Crystal record: PbB2SO2F2 (Cm)

This crystal was built from PbB2O3F2 (P31m) by replacing 33.3% of the O by S in an ordered pattern.

How was it computed?
The geometry is from r2SCAN+rVV10 (our DFT code, 500 eV cutoff) under symmetry constraints. Single-point runs followed with the hybrid HSE06 (VASP). Values from rVV10 (our DFT code) follow a separate relaxation.

Computing times, on virtual CPUs of a shared AMD EPYC server
Method | k-points | One run
r2SCAN+rVV10 (our DFT code) | 7×7×6 | 53 s on 1 CPU
r2SCAN+rVV10 (VASP) | 7×7×6 | not given
rVV10 (our DFT code) | 7×7×6 | 39 s on 1 CPU
r2SCAN+rVV10 (our DFT code, second run) | 7×7×6 | 42 s on 1 CPU
HSE06 (VASP) | 4×4×3 | not given
DD-PBE0+SOC (our DFT code) | 4×4×3 | 2.4 min on 2 CPUs
HSE06+BSE (VASP) | 8×8×7 | not given
One run is the wall time to compute the 8-atom cell from scratch, at fixed geometry with those k-points, plus any analysis of its bands, orbitals and charges, which differs between methods. One run of DD-PBE0+SOC (our DFT code) leaves out the run for its permittivity. The time of a method with +BSE in its name includes its semilocal bands and screening, but not the run whose gap it borrows.

The cell's proportions changed by 23% as it relaxed. Spin-orbit coupling is left out of the properties listed below, though the crystal holds Pb. The formation energy's elemental references include the S8 molecule.

Where are the atoms?
{"space_group": "Cm (No. 8)", "abc_angstrom": [4.551, 9.24, 4.781], "angles": [90, 96.73, 90], "sites": [["B", "4b", 0.4763, 0.1904, 0.4724], ["S", "2a", 0.6089, 0, 0.3306], ["O", "4b", 0.1678, 0.2035, 0.3694], ["F", "4b", 0.0182, 0.3181, 0.7714], ["Pb", "2a", 0.0665, 0, 0.9965]]}

What is known of its stability?
At 0 K, r2SCAN+rVV10 finds no imaginary vibration at the zone centre.

What does the calculation predict?
Method | Band gap (eV) | Formation energy (eV/atom) | Volume per atom (Å³) | Bulk modulus (GPa)
r2SCAN+rVV10 | 3.36 | −2.192 | 12.48 | n/a
HSE06 | 4.01 | n/a | n/a | n/a
rVV10 | 3.00 | −2.086 | 12.92 | 50

In r2SCAN+rVV10 the gap is indirect; the valence edge is mainly S p; the conduction edge is mainly Pb p. Excitons were added by the Bethe-Salpeter equation (HSE06+BSE, in VASP), on r2SCAN bands moved rigidly to the gap of HSE06. In tests, such excitons' binding energies lay 10 to 90% above those of published calculations. The ions are held still. In a polar crystal their screening weakens the real binding, at times severalfold if it is well under 1 eV. The equation's k-mesh and limited bands can put its refractive index 5% off, or 10% near the absorption edge. HSE06's gap is often 1 to 3 eV too narrow in a wide-gap crystal, and about 1 eV in a thin film, which puts the excitons too low by as much, and an index up to 15% too high. In HSE06+BSE, the lowest direct exciton's binding energy is 0.49 eV, the lowest bright exciton's energy is 3.64 eV and the mean refractive index at 589 nm is 2.27. The binding energy counts from the smallest direct gap, and that exciton is bright. The cohesive energies that follow leave out zero-point motion and spin-orbit coupling. Auxiliary-field quantum Monte Carlo (AFQMC, in our DFT code with VASP) gives a cohesive energy of 5.34 ± 0.09 eV/atom at the r2SCAN+rVV10 geometry, while PBEsol gives 5.70, r2SCAN gives 5.30, Hartree-Fock gives 3.62 and the RPA on Hartree-Fock's orbitals gives 5.00.